Ca2IrRhSi2 (P21/m)

This crystal was modelled from CaRhSi (P4/nmm) by making a 2 + 2 superlattice of Rh and Pt (100) planes (on the ordered crystal's own axes), then replacing Pt by Ir.

Method
Structure relaxed by r2SCAN in the program VASP. Relaxed separately: PBEsol (VASP) and the machine-learned potential MACE-MPA-0.

Computing times, on virtual CPUs of a shared Intel Xeon server
Method | k-points | One run
r2SCAN (VASP) | 8×5×4 | not given
r2SCAN (GPAW) | 8×5×4 | 8.9 min on 8 CPUs
PBEsol (VASP) | 8×5×4 | not given
TM (VASP) | 8×5×4 | not given
MACE-MPA-0 | n/a | under 1 s on 1 CPU
One run is the wall time to compute the 12-atom cell from scratch, at fixed geometry with those k-points, plus any analysis of its bands, orbitals and charges, which differs between methods.

The density of states is a broadened average over interpolated bands, and can be 20% or more from the value at the Fermi level itself.

Structure
The crystal is monoclinic (P21/m). Its primitive cell in extended XYZ format, in Å:
12
Lattice="0 -4.1174 0 -6.947 0 0.0019 -0.0015 0 -8.2369" pbc="T T T"
Si -1.281 0 -2.055
Si -1.278 0 -6.182
Si -5.667 -2.059 -0.003
Si -5.671 -2.059 -4.113
Ca -4.644 0 -2.063
Ca -4.654 0 -6.172
Ca -2.305 -2.059 -8.231
Ca -2.295 -2.059 -4.122
Ir -0.004 0 -8.228
Ir -6.945 -2.059 -2.066
Rh -6.946 0 -4.124
Rh -0.003 -2.059 -6.17

Stability
At 0 K, MACE-MPA-0 finds no imaginary vibration in a supercell of 48 atoms.

Properties
Formation energy (eV/atom): r2SCAN gives −0.887, PBEsol gives −0.849, MACE-MPA-0 gives −0.837
Volume per atom (Å³): r2SCAN gives 19.63, PBEsol gives 19.21, MACE-MPA-0 gives 19.97
Bulk modulus (GPa): MACE-MPA-0 gives 80
Density of states within 0.4 eV of E_F (states/eV per atom): r2SCAN gives 0.45, PBEsol gives 0.48

It has no band gap in r2SCAN.